Orthorhombic Ir2ClBr5 from first principles

This crystal was built from Ru2ClBr5 (Amm2; itself made from RuBr3 by substitution) by replacing Ru by Ir.

How was it computed?
PBE+D3(BJ): plane-wave DFT (VASP), gave the structure
HSE06: hybrid DFT (VASP), at the PBE+D3(BJ) geometry
r2SCAN: meta-GGA DFT (Quantum ESPRESSO), at the PBE+D3(BJ) geometry

Computing times, on virtual CPUs of a shared server
Method | k-points | One run
PBE+D3(BJ) (VASP) | 6×7×7 | not given
r2SCAN (Quantum ESPRESSO) | 6×7×7 | 4.6 min on 8 CPUs
HSE06 (VASP) | 4×4×4 | not given
One run is the wall time to compute the 8-atom cell from scratch, at fixed geometry with those k-points, plus any analysis of its bands, orbitals and charges, which differs between methods.

Spin-orbit coupling is left out of the properties listed below, though the crystal holds Ir. The formation energy's elemental references include the Br2 molecule.

Where are the atoms?
{"space_group": "Amm2 (No. 38)", "abc_angstrom": [6.416, 10.935, 6.251], "angles": [90, 90, 90], "sites": [["Cl", "2a", 0, 0, 0.2864], ["Br", "4e", 0.5, 0.1513, 0.1589], ["Br", "2b", 0.5, 0, 0.6996], ["Br", "4d", 0, 0.3477, 0.3453], ["Ir", "4c", 0.2482, 0, 0.0029]]}

Ir has 5 Br at 2.49 to 2.51 and 1 Cl at 2.38 Å.

What does the calculation predict?
Band gap (eV): PBE+D3(BJ) gives 1.16, HSE06 gives 2.50, r2SCAN gives 1.46
Formation energy (eV/atom): PBE+D3(BJ) gives −0.419
Volume per atom (Å³): PBE+D3(BJ) gives 27.41
Harmonic-mean electron mass (m_e): r2SCAN gives 1.248
Harmonic-mean hole mass (m_e): PBE+D3(BJ) gives 2.84, r2SCAN gives 2.77

In PBE+D3(BJ) the gap is direct; the valence edge is mainly Ir d and Br p; the conduction edge is mainly Ir d and Br p.